Relaxed structures: MoGe2

A uniaxial stress strained MoGe2 along [001]. Positive strain is tensile. The atoms and the rest of the lattice relaxed, so that the only stress is the imposed one.

MoGe2 (Pnma), +1% uniaxial strain along [001], relaxed in r2SCAN (VASP):
{"group": "Pnma", "cell": {"a": 6.339, "b": 3.452, "c": 8.664}, "sites": [["Ge", "4c", 0.0637, 0.75, 0.6319], ["Ge", "4c", 0.1358, 0.75, 0.0408], ["Mo", "4c", 0.2497, 0.25, 0.829]]}

MoGe2 (Pnma), +1% uniaxial strain along [001], relaxed in PBE (VASP):
{"group": "Pnma", "cell": {"a": 6.391, "b": 3.47, "c": 8.729}, "sites": [["Ge", "4c", 0.0613, 0.75, 0.6333], ["Ge", "4c", 0.1366, 0.75, 0.0414], ["Mo", "4c", 0.2488, 0.25, 0.8288]]}

MoGe2 (Pnma), +2% uniaxial strain along [001], relaxed in r2SCAN (VASP):
{"group": "Pnma", "cell": {"a": 6.327, "b": 3.444, "c": 8.75}, "sites": [["Ge", "4c", 0.0635, 0.75, 0.6326], ["Ge", "4c", 0.1364, 0.75, 0.0412], ["Mo", "4c", 0.2491, 0.25, 0.829]]}

MoGe2 (Pnma), +2% uniaxial strain along [001], relaxed in PBE (VASP):
{"group": "Pnma", "cell": {"a": 6.379, "b": 3.46, "c": 8.815}, "sites": [["Ge", "4c", 0.0609, 0.75, 0.6341], ["Ge", "4c", 0.1373, 0.75, 0.0417], ["Mo", "4c", 0.248, 0.25, 0.8287]]}

MoGe2 (Pnma), +3% uniaxial strain along [001], relaxed in r2SCAN (VASP):
{"group": "Pnma", "cell": {"a": 6.315, "b": 3.436, "c": 8.836}, "sites": [["Ge", "4c", 0.0633, 0.75, 0.6334], ["Ge", "4c", 0.1371, 0.75, 0.0414], ["Mo", "4c", 0.2484, 0.25, 0.829]]}

MoGe2 (Pnma), +3% uniaxial strain along [001], relaxed in PBE (VASP):
{"group": "Pnma", "cell": {"a": 6.368, "b": 3.452, "c": 8.902}, "sites": [["Ge", "4c", 0.0606, 0.75, 0.635], ["Ge", "4c", 0.138, 0.75, 0.042], ["Mo", "4c", 0.2472, 0.25, 0.8287]]}

MoGe2 (Pnma), +3% uniaxial strain along [001], other dimensions held, relaxed in r2SCAN (VASP):
{"group": "Pnma", "cell": {"a": 6.352, "b": 3.461, "c": 8.836}, "sites": [["Ge", "4c", 0.0633, 0.75, 0.6335], ["Ge", "4c", 0.1369, 0.75, 0.0411], ["Mo", "4c", 0.2486, 0.25, 0.8291]]}

MoGe2 (Pnma), +3% uniaxial strain along [001], other dimensions held, relaxed in PBE (VASP):
{"group": "Pnma", "cell": {"a": 6.405, "b": 3.478, "c": 8.902}, "sites": [["Ge", "4c", 0.0606, 0.75, 0.6351], ["Ge", "4c", 0.1378, 0.75, 0.0417], ["Mo", "4c", 0.2475, 0.25, 0.8289]]}
